Relaxed structures: InGa3Se2S2

One point defect at a time was put into InGa3Se2S2: S vacancy (next to 3 In); Ga-on-Se antisite (site 1 of 2); Li interstitial. The perfect cell has 32 atoms. Its lattice was held, and the atoms relaxed.

InGa3Se2S2 (P3m1), relaxed in PBE+D3(BJ) (VASP):
{"group": "P3m1", "cell": {"a": 3.75, "c": 15.824}, "sites": [["Ga", "1a", 0, 0, 0.9117], ["Ga", "1c", "2/3", "1/3", 0.4243], ["Ga", "1c", "2/3", "1/3", 0.5786], ["In", "1a", 0, 0, 0.0776], ["S", "1c", "2/3", "1/3", 0.1573], ["S", "1c", "2/3", "1/3", 0.8473], ["Se", "1b", "1/3", "2/3", 0.3493], ["Se", "1b", "1/3", "2/3", 0.6539]]}

A neutral S vacancy (next to 3 In) in InGa3Se2S2 (P3m1), 32-atom cell, relaxed in PBE+D3(BJ) (VASP):
{"group": "P3m1", "cell": {"a": 7.5, "c": 15.824}, "sites": [["Ga", "1a", 0, 0, 0.4235], ["Ga", "1a", 0, 0, 0.5779], ["Ga", "1c", "2/3", "1/3", 0.9142], ["Ga", "3d", 0.1644, 0.3289, 0.9146], ["Ga", "3d", 0.5005, 0.001, 0.4213], ["Ga", "3d", 0.5007, 0.0014, 0.576], ["In", "1c", "2/3", "1/3", 0.0797], ["In", "3d", 0.1496, 0.2993, 0.083], ["S", "1a", 0, 0, 0.8461], ["S", "3d", 0.0006, 0.5003, 0.851], ["S", "3d", 0.0033, 0.5017, 0.157], ["Se", "1b", "1/3", "2/3", 0.3474], ["Se", "1b", "1/3", "2/3", 0.6503], ["Se", "3d", 0.3309, 0.1654, 0.3462], ["Se", "3d", 0.3344, 0.1672, 0.6522]]}

A neutral Ga-on-Se antisite (site 1 of 2) in InGa3Se2S2 (P3m1), 32-atom cell, spin-polarized, relaxed in PBE+D3(BJ) (VASP):
{"group": "P3m1", "cell": {"a": 7.5, "c": 15.824}, "sites": [["Ga", "1a", 0, 0, 0.6351], ["Ga", "1b", "1/3", "2/3", 0.9068], ["Ga", "1c", "2/3", "1/3", 0.4261], ["Ga", "1c", "2/3", "1/3", 0.5814], ["Ga", "3d", 0.1701, 0.3401, 0.4268], ["Ga", "3d", 0.1757, 0.3514, 0.5823], ["Ga", "3d", 0.3329, 0.1665, 0.9106], ["In", "1b", "1/3", "2/3", 0.0743], ["In", "3d", 0.333, 0.1665, 0.0768], ["S", "1c", "2/3", "1/3", 0.1562], ["S", "1c", "2/3", "1/3", 0.8467], ["S", "3d", 0.1644, 0.3288, 0.8442], ["S", "3d", 0.1676, 0.3352, 0.1558], ["Se", "1a", 0, 0, 0.356], ["Se", "3d", 0.5009, 0.0018, 0.3496], ["Se", "3d", 0.5011, 0.0022, 0.6597]]}

A neutral Li interstitial in InGa3Se2S2 (P3m1), 32-atom cell, relaxed in PBE+D3(BJ) (VASP):
{"group": "P3m1", "cell": {"a": 7.5, "c": 15.824}, "sites": [["Ga", "1a", 0, 0, 0.4273], ["Ga", "1a", 0, 0, 0.5833], ["Ga", "1c", "2/3", "1/3", 0.8976], ["Ga", "3d", 0.0012, 0.5006, 0.5834], ["Ga", "3d", 0.0047, 0.5023, 0.4295], ["Ga", "3d", 0.1667, 0.3333, 0.9093], ["In", "1c", "2/3", "1/3", 0.0613], ["In", "3d", 0.1641, 0.3281, 0.0759], ["Li", "1c", "2/3", "1/3", 0.2464], ["S", "1a", 0, 0, 0.1602], ["S", "1a", 0, 0, 0.8463], ["S", "3d", 0.0061, 0.5031, 0.8438], ["S", "3d", 0.5043, 0.0086, 0.1542], ["Se", "1b", "1/3", "2/3", 0.3504], ["Se", "1b", "1/3", "2/3", 0.6584], ["Se", "3d", 0.3347, 0.1674, 0.6577], ["Se", "3d", 0.3388, 0.1694, 0.3533]]}
